Relaxed structures: Na2SO4

The amount of V in Na2SO4 was varied, by putting it in place of one S atom in cells of 42 and 28 atoms. In each cell the atoms and the lattice relaxed.

Na2SO4 (Fddd), relaxed in LDA (Quantum ESPRESSO):
{"group": "Fddd", "origin": 2, "cell": {"a": 5.768, "b": 9.563, "c": 12.103}, "sites": [["Na", "16f", 0.125, 0.3093, 0.125], ["O", "32h", 0.0232, 0.2833, 0.9442], ["S", "8b", 0.125, 0.125, 0.625]]}

V substituting for S in Na2SO4 (Fddd), 16.7% V, spin-polarized, relaxed in LDA (Quantum ESPRESSO):
{"group": "F222", "cell": {"a": 9.596, "b": 12.141, "c": 17.547}, "sites": [["Na", "8e", 0.1811, 0, 0.5], ["Na", "8j", 0.0635, 0.25, 0.25], ["Na", "16k", 0.0702, 0.247, 0.5841], ["Na", "16k", 0.1863, 0.0003, 0.8321], ["O", "16k", 0.0908, 0.069, 0.6183], ["O", "16k", 0.0918, 0.0687, 0.284], ["O", "16k", 0.1079, 0.076, 0.9442], ["O", "16k", 0.1576, 0.182, 0.1329], ["O", "16k", 0.1583, 0.181, 0.7985], ["O", "16k", 0.1593, 0.1804, 0.4646], ["S", "4d", 0.25, 0.25, 0.75], ["S", "8g", 0, 0, 0.3328], ["S", "8h", 0.25, 0.25, 0.084], ["V", "4a", 0, 0, 0]]}

V substituting for S in Na2SO4 (Fddd), 25% V, spin-polarized, relaxed in LDA (Quantum ESPRESSO):
{"group": "C222", "cell": {"a": 9.615, "b": 12.17, "c": 5.885}, "sites": [["Na", "4e", 0.1881, 0, 0], ["Na", "4f", 0.1812, 0.5, 0.5], ["Na", "8l", 0.0689, 0.2526, 0.246], ["O", "8l", 0.0909, 0.4313, 0.146], ["O", "8l", 0.1074, 0.0759, 0.3327], ["O", "8l", 0.1574, 0.1823, 0.8878], ["O", "8l", 0.1596, 0.3197, 0.5975], ["S", "2b", 0, 0.5, 0], ["S", "4k", 0.25, 0.25, 0.7425], ["V", "2d", 0, 0, 0.5]]}
